Relaxed structures: SiC

Hydrostatic pressure was applied to SiC. The atoms and the lattice relaxed at each pressure.

SiC (Cmmm), relaxed in r2SCAN+D3(BJ) (VASP):
{"group": "Cmmm", "cell": {"a": 3.792, "b": 9.625, "c": 3.141}, "sites": [["C", "4i", 0, 0.0711, 0], ["Si", "4j", 0, 0.1768, 0.5]]}

SiC (Cmmm), relaxed in rev-vdW-DF2 (VASP):
{"group": "Cmmm", "cell": {"a": 3.812, "b": 9.684, "c": 3.158}, "sites": [["C", "4i", 0, 0.0709, 0], ["Si", "4j", 0, 0.1769, 0.5]]}

SiC (Cmmm), relaxed in LDA (GPAW):
{"group": "Cmmm", "cell": {"a": 3.782, "b": 9.615, "c": 3.129}, "sites": [["C", "4i", 0, 0.0709, 0], ["Si", "4j", 0, 0.1768, 0.5]]}

SiC (Cmmm), relaxed in BEEF-vdW (VASP):
{"group": "Cmmm", "cell": {"a": 3.848, "b": 9.662, "c": 3.164}, "sites": [["C", "4i", 0, 0.071, 0], ["Si", "4j", 0, 0.1773, 0.5]]}

SiC (Cmmm), relaxed in HSE06+D3(BJ) (VASP):
{"group": "Cmmm", "cell": {"a": 3.762, "b": 9.589, "c": 3.129}, "sites": [["C", "4i", 0, 0.0709, 0], ["Si", "4j", 0, 0.1768, 0.5]]}

SiC (Cmmm), relaxed in PBEsol+D3(BJ) (SIESTA):
{"group": "Cmmm", "cell": {"a": 3.767, "b": 9.697, "c": 3.156}, "sites": [["C", "4i", 0, 0.072, 0], ["Si", "4j", 0, 0.1769, 0.5]]}

SiC (Cmmm), at 3 GPa, relaxed in r2SCAN+D3(BJ) (VASP):
{"group": "Cmmm", "cell": {"a": 3.719, "b": 9.6, "c": 3.124}, "sites": [["C", "4i", 0, 0.0712, 0], ["Si", "4j", 0, 0.1763, 0.5]]}

SiC (Cmmm), at 3 GPa, relaxed in rev-vdW-DF2 (VASP):
{"group": "Cmmm", "cell": {"a": 3.733, "b": 9.656, "c": 3.14}, "sites": [["C", "4i", 0, 0.071, 0], ["Si", "4j", 0, 0.1763, 0.5]]}

SiC (Cmmm), at 3 GPa, relaxed in LDA (GPAW):
{"group": "Cmmm", "cell": {"a": 3.71, "b": 9.588, "c": 3.113}, "sites": [["C", "4i", 0, 0.071, 0], ["Si", "4j", 0, 0.1763, 0.5]]}

SiC (Cmmm), at 3 GPa, relaxed in BEEF-vdW (VASP):
{"group": "Cmmm", "cell": {"a": 3.769, "b": 9.633, "c": 3.145}, "sites": [["C", "4i", 0, 0.0711, 0], ["Si", "4j", 0, 0.1768, 0.5]]}

SiC (Cmmm), at 3 GPa, relaxed in HSE06+D3(BJ) (VASP):
{"group": "Cmmm", "cell": {"a": 3.714, "b": 9.55, "c": 3.113}, "sites": [["C", "4i", 0, 0.0709, 0], ["Si", "4j", 0, 0.1769, 0.5]]}

SiC (Cmmm), at 3 GPa, relaxed in PBEsol+D3(BJ) (SIESTA):
{"group": "Cmmm", "cell": {"a": 3.694, "b": 9.669, "c": 3.139}, "sites": [["C", "4i", 0, 0.072, 0], ["Si", "4j", 0, 0.1764, 0.5]]}

SiC (Cmmm), at 6 GPa, relaxed in r2SCAN+D3(BJ) (VASP):
{"group": "Cmmm", "cell": {"a": 3.658, "b": 9.575, "c": 3.109}, "sites": [["C", "4i", 0, 0.0713, 0], ["Si", "4j", 0, 0.1759, 0.5]]}

SiC (Cmmm), at 6 GPa, relaxed in rev-vdW-DF2 (VASP):
{"group": "Cmmm", "cell": {"a": 3.666, "b": 9.632, "c": 3.124}, "sites": [["C", "4i", 0, 0.0711, 0], ["Si", "4j", 0, 0.1758, 0.5]]}

SiC (Cmmm), at 6 GPa, relaxed in LDA (GPAW):
{"group": "Cmmm", "cell": {"a": 3.636, "b": 9.574, "c": 3.097}, "sites": [["C", "4i", 0, 0.071, 0], ["Si", "4j", 0, 0.1756, 0.5]]}

SiC (Cmmm), at 6 GPa, relaxed in BEEF-vdW (VASP):
{"group": "Cmmm", "cell": {"a": 3.697, "b": 9.608, "c": 3.128}, "sites": [["C", "4i", 0, 0.0712, 0], ["Si", "4j", 0, 0.1763, 0.5]]}

SiC (Cmmm), at 6 GPa, relaxed in HSE06+D3(BJ) (VASP):
{"group": "Cmmm", "cell": {"a": 3.662, "b": 9.52, "c": 3.099}, "sites": [["C", "4i", 0, 0.0709, 0], ["Si", "4j", 0, 0.1767, 0.5]]}

SiC (Cmmm), at 6 GPa, relaxed in PBEsol+D3(BJ) (SIESTA):
{"group": "Cmmm", "cell": {"a": 3.607, "b": 9.667, "c": 3.123}, "sites": [["C", "4i", 0, 0.072, 0], ["Si", "4j", 0, 0.1754, 0.5]]}

SiC (Cmmm), at 9 GPa, relaxed in r2SCAN+D3(BJ) (VASP):
{"group": "Cmmm", "cell": {"a": 3.593, "b": 9.562, "c": 3.094}, "sites": [["C", "4i", 0, 0.0713, 0], ["Si", "4j", 0, 0.1752, 0.5]]}

SiC (Cmmm), at 9 GPa, relaxed in rev-vdW-DF2 (VASP):
{"group": "Cmmm", "cell": {"a": 3.598, "b": 9.617, "c": 3.109}, "sites": [["C", "4i", 0, 0.0711, 0], ["Si", "4j", 0, 0.1751, 0.5]]}

SiC (Cmmm), at 9 GPa, relaxed in LDA (GPAW):
{"group": "Cmmm", "cell": {"a": 3.545, "b": 9.581, "c": 3.083}, "sites": [["C", "4i", 0, 0.0709, 0], ["Si", "4j", 0, 0.1744, 0.5]]}

SiC (Cmmm), at 9 GPa, relaxed in BEEF-vdW (VASP):
{"group": "Cmmm", "cell": {"a": 3.635, "b": 9.584, "c": 3.113}, "sites": [["C", "4i", 0, 0.0712, 0], ["Si", "4j", 0, 0.1758, 0.5]]}

SiC (Cmmm), at 9 GPa, relaxed in HSE06+D3(BJ) (VASP):
{"group": "Cmmm", "cell": {"a": 3.632, "b": 9.479, "c": 3.087}, "sites": [["C", "4i", 0, 0.071, 0], ["Si", "4j", 0, 0.1769, 0.5]]}

SiC (Cmmm), at 9 GPa, relaxed in PBEsol+D3(BJ) (SIESTA):
{"group": "Cmmm", "cell": {"a": 3.518, "b": 9.67, "c": 3.109}, "sites": [["C", "4i", 0, 0.0719, 0], ["Si", "4j", 0, 0.1742, 0.5]]}
